Computed properties of Rb2KNaC4 (Pmm2)

This crystal was modelled from RbNaC2 (Pmmn) by replacing 50% of the Na by K in an ordered pattern.

We optimised the atoms and lattice with plane-wave PBEsol in VASP, keeping the symmetry. We then ran G0W0@HSE06 (VASP) on the result. For comparison we relaxed it with the machine-learned potential PET-OMAD-S+D3(BJ).

Computing times, on virtual CPUs of a shared Intel Xeon server
Method | k-points | One run
PBEsol (VASP) | 6×5×4 | not given
r2SCAN (GPAW) | 6×5×4 | 2.9 min on 2 CPUs
TASK (VASP) | 6×5×4 | not given
HSE06 (Quantum ESPRESSO) | 4×3×2 | not given
CAM-B3LYP (VASP) | 4×3×2 | not given
G0W0@HSE06 (VASP) | 4×3×2 | not given
evGW0@PBEsol (VASP) | 3×2×2 | not given
G0W0+BSE (VASP) | 6×5×4 | not given
PET-OMAD-S+D3(BJ) | n/a | under 1 s on 1 CPU
One run is the wall time to compute the 8-atom cell from scratch, at fixed geometry with those k-points, plus any analysis of its bands, orbitals and charges, which differs between methods. Semilocal runs correct the energies, forces and stresses of CAM-B3LYP (VASP) for a coarse k-mesh, and a single run's time leaves them out. The time of a method with +BSE in its name includes its semilocal bands and screening, but not the run whose gap it borrows.

A machine-learned potential finds that this structure, once disturbed, distorts and gains at least 11 meV per atom. The G0W0@HSE06 gap is rough, as its basis and k-mesh aren't fully converged. The formation energy's elemental references include diamond-cubic C.

Orthorhombic, Pmm2 (No. 25), with a = 4.541 Å, b = 5.575 Å, c = 7.435 Å
C 2g (0, 0.114, 0.723), 2h (1/2, 0.386, 0.275)
K 1b (0, 1/2, 0.484)
Na 1c (1/2, 0, 0.518)
Rb 1a (0, 0, 0.137), 1d (1/2, 1/2, 0.864)

At 0 K, PBEsol finds it unstable, with imaginary vibration at the zone centre (down to 81i cm⁻¹). In PBEsol it is unstable against its elements.

Property | PBEsol | G0W0@HSE06 | PET-OMAD-S+D3(BJ)
Band gap (eV) | 3.56 | 6.52 | n/a
Formation energy (eV/atom) | 0.344 | n/a | 0.317
Volume per atom (Å³) | 23.53 | n/a | 22.32
Harmonic-mean electron mass (m_e) | 1.362 | n/a | n/a

In PBEsol the gap is indirect; the valence edge is mainly C p. The self-consistent evGW0@PBEsol in the program VASP gives a band gap of 6.35 eV. r2SCAN in the program GPAW disagrees on the formation energy, giving 0.123 eV/atom. TASK in the program VASP disagrees on the harmonic-mean electron mass, giving 1.732 m_e. Excitons were added by the Bethe-Salpeter equation (G0W0+BSE, in VASP), on PBEsol bands moved rigidly to the gap of G0W0@HSE06. In tests, such excitons' binding energies lay up to 35% above those of published calculations. The ions are held still. In a polar crystal their screening weakens the real binding, at times severalfold if it is well under 1 eV. The equation's k-mesh and limited bands can put its refractive index 5% off, or 10% near the absorption edge. Too narrow a borrowed gap puts the excitons too low by as much, and an index too high. In G0W0+BSE, the lowest direct exciton's binding energy is 1.71 eV, the lowest bright exciton's energy is 5.18 eV and the mean refractive index at 589 nm is 1.69. The binding energy counts from the smallest direct gap, and that exciton is dark or weak.